Relaxed structures: ZrTiSe2S2

In ZrTiSe2S2, a fraction x of the S atoms was replaced by Te. Every composition used one cell of 12 atoms with 4 of these sites, and the atoms and the lattice relaxed.

ZrTiSe2S2 (P2/m), relaxed in r2SCAN+D3(BJ) (VASP):
{"group": "P2/m", "cell": {"a": 6.248, "b": 3.609, "c": 11.859, "beta": 90.11}, "sites": [["S", "2m", 0.3498, 0, 0.8737], ["S", "2n", 0.1819, 0.5, 0.1202], ["Se", "2m", 0.342, 0, 0.3716], ["Se", "2n", 0.1759, 0.5, 0.6265], ["Ti", "2n", 0.499, 0.5, 0.7591], ["Zr", "2m", 0.0005, 0, 0.7657]]}

ZrTiSe2S2 (P2/m), relaxed in rev-vdW-DF2 (VASP):
{"group": "P2/m", "cell": {"a": 6.214, "b": 3.59, "c": 11.818, "beta": 90.1}, "sites": [["S", "2m", 0.3501, 0, 0.8755], ["S", "2n", 0.1817, 0.5, 0.118], ["Se", "2m", 0.3416, 0, 0.3747], ["Se", "2n", 0.1762, 0.5, 0.6231], ["Ti", "2n", 0.4994, 0.5, 0.7596], ["Zr", "2m", 0.0005, 0, 0.7654]]}

Zr2Ti2TeSe4S3 (Pm), relaxed in rev-vdW-DF2 (VASP):
{"group": "Pm", "cell": {"a": 6.283, "b": 3.611, "c": 12.219, "beta": 90.12}, "sites": [["S", "1a", 0.6524, 0, 0.3863], ["S", "1b", 0.1811, 0.5, 0.3815], ["S", "1b", 0.8229, 0.5, 0.1133], ["Se", "1a", 0.3428, 0, 0.6264], ["Se", "1a", 0.6518, 0, 0.8668], ["Se", "1b", 0.1812, 0.5, 0.8668], ["Se", "1b", 0.8239, 0.5, 0.6299], ["Te", "1a", 0.3446, 0, 0.1477], ["Ti", "1b", 0.5007, 0.5, 0.4982], ["Ti", "1b", 0.5086, 0.5, 0.993], ["Zr", "1a", 0.9916, 0, 0.9969], ["Zr", "1a", 0.9984, 0, 0.4932]]}

ZrTiTeSe2S (P2/m), relaxed in rev-vdW-DF2 (VASP):
{"group": "P2/m", "cell": {"a": 6.348, "b": 3.61, "c": 12.491, "beta": 91.94}, "sites": [["S", "2m", 0.323, 0, 0.6497], ["Se", "2m", 0.3492, 0, 0.1201], ["Se", "2n", 0.1671, 0.5, 0.8879], ["Te", "2n", 0.2096, 0.5, 0.397], ["Ti", "2n", 0.4718, 0.5, 0.7581], ["Zr", "2m", 0.0097, 0, 0.2412]]}

Zr2Ti2Te3Se4S (Pm), relaxed in rev-vdW-DF2 (VASP):
{"group": "Pm", "cell": {"a": 6.424, "b": 3.678, "c": 12.699, "beta": 90.34}, "sites": [["S", "1a", 0.6525, 0, 0.4044], ["Se", "1a", 0.3423, 0, 0.6279], ["Se", "1a", 0.6552, 0, 0.865], ["Se", "1b", 0.1787, 0.5, 0.8606], ["Se", "1b", 0.8238, 0.5, 0.6376], ["Te", "1a", 0.3473, 0, 0.1264], ["Te", "1b", 0.1776, 0.5, 0.3639], ["Te", "1b", 0.8231, 0.5, 0.1324], ["Ti", "1b", 0.4989, 0.5, 0.9795], ["Ti", "1b", 0.5103, 0.5, 0.509], ["Zr", "1a", 0.0001, 0, 0.9802], ["Zr", "1a", 0.9901, 0, 0.513]]}

ZrTiTe2Se2 (P2/m), relaxed in r2SCAN+D3(BJ) (VASP):
{"group": "P2/m", "cell": {"a": 6.53, "b": 3.772, "c": 12.907, "beta": 90.06}, "sites": [["Se", "2m", 0.3485, 0, 0.3799], ["Se", "2n", 0.1807, 0.5, 0.6137], ["Te", "2m", 0.3403, 0, 0.8691], ["Te", "2n", 0.1742, 0.5, 0.1283], ["Ti", "2n", 0.4998, 0.5, 0.7307], ["Zr", "2m", 0.0009, 0, 0.2749]]}

ZrTiTe2Se2 (P2/m), relaxed in rev-vdW-DF2 (VASP):
{"group": "P2/m", "cell": {"a": 6.497, "b": 3.743, "c": 12.844, "beta": 90.11}, "sites": [["Se", "2m", 0.3481, 0, 0.3822], ["Se", "2n", 0.1806, 0.5, 0.6115], ["Te", "2m", 0.3407, 0, 0.8725], ["Te", "2n", 0.1741, 0.5, 0.1245], ["Ti", "2n", 0.4998, 0.5, 0.7309], ["Zr", "2m", 0.0006, 0, 0.2737]]}
